Trigonal Y3Tl3ZrTe8 from first principles

This crystal was derived from Y3In3ZrTe8 (R-3m) by replacing In by Tl.

The geometry is from r2SCAN (our DFT code, 500 eV cutoff) under symmetry constraints. Single-point runs followed with the hybrid HSE06 (VASP). Values from PBEsol (our DFT code) follow a separate relaxation.

Computing times, on virtual CPUs of a shared AMD EPYC server
Method | k-points | One run
r2SCAN (our DFT code) | 4×4×4 | 48 s on 2 CPUs
r2SCAN (VASP) | 4×4×4 | not given
PBEsol (our DFT code) | 4×4×4 | 47 s on 1 CPU
r2SCAN+SOC (our DFT code) | 4×4×4 | 2.1 min on 4 CPUs
rMS-RPBEl (VASP) | 4×4×4 | not given
B1WC (VASP) | 2×2×2 | not given
HSE06 (VASP) | 2×2×2 | not given
One run is the wall time to compute the 15-atom cell from scratch, at fixed geometry with those k-points, plus any analysis of its bands, orbitals and charges, which differs between methods. Semilocal runs correct the energies, forces and stresses of HSE06 (VASP) for a coarse k-mesh, and a single run's time leaves them out.

Spin-orbit coupling is left out of the properties listed below, though the crystal holds Te and Tl. For the thermal conductivity, force constants were fitted to randomly displaced supercells, with k-meshes of their own, for the phonons' Boltzmann equation with three-phonon, four-phonon and isotope scattering. The crystal is perfect, ordered and at its 0 K volume, and conduction and scattering by electrons are left out. With r2SCAN or PBEsol, half of about 90 measured crystals came within a fifth and nine in ten within a factor of 2, not counting the softest and most anharmonic, for which no value is given. Heat that tunnels between modes is added, by Wigner's formula. A random alloy can conduct several times less than an ordered one, and tens of times less if its masses differ widely. The HSE06 k-mesh is coarse, which can put its gap about 0.1 eV off.

The crystal is trigonal, R-3m (No. 166, hexagonal axes), with a = 8.723 Å, c = 24.704 Å. Its sites are Y 9d (0, 1/2, 1/2); Zr 3b (0, 0, 1/2); Tl 9e (0, 1/2, 0); Te 6c (0, 0, 0.2381), 18h (0.1733, 0.3466, 0.0974).

At 0 K, r2SCAN finds no imaginary vibration at the zone centre.

Property | r2SCAN | HSE06 | PBEsol
Band gap (eV) | 0.48 | 0.72 | 0.00
Formation energy (eV/atom) | −1.215 | n/a | −0.982
Volume per atom (Å³) | 36.18 | n/a | 33.95
Mean lattice thermal conductivity at 300 K (W/(m K)) | 0.765 | n/a | n/a
Bulk modulus (GPa) | n/a | n/a | 31

In r2SCAN the gap is direct; the valence edge is mainly Te p and Tl s; the conduction edge is mainly Zr d and Y d.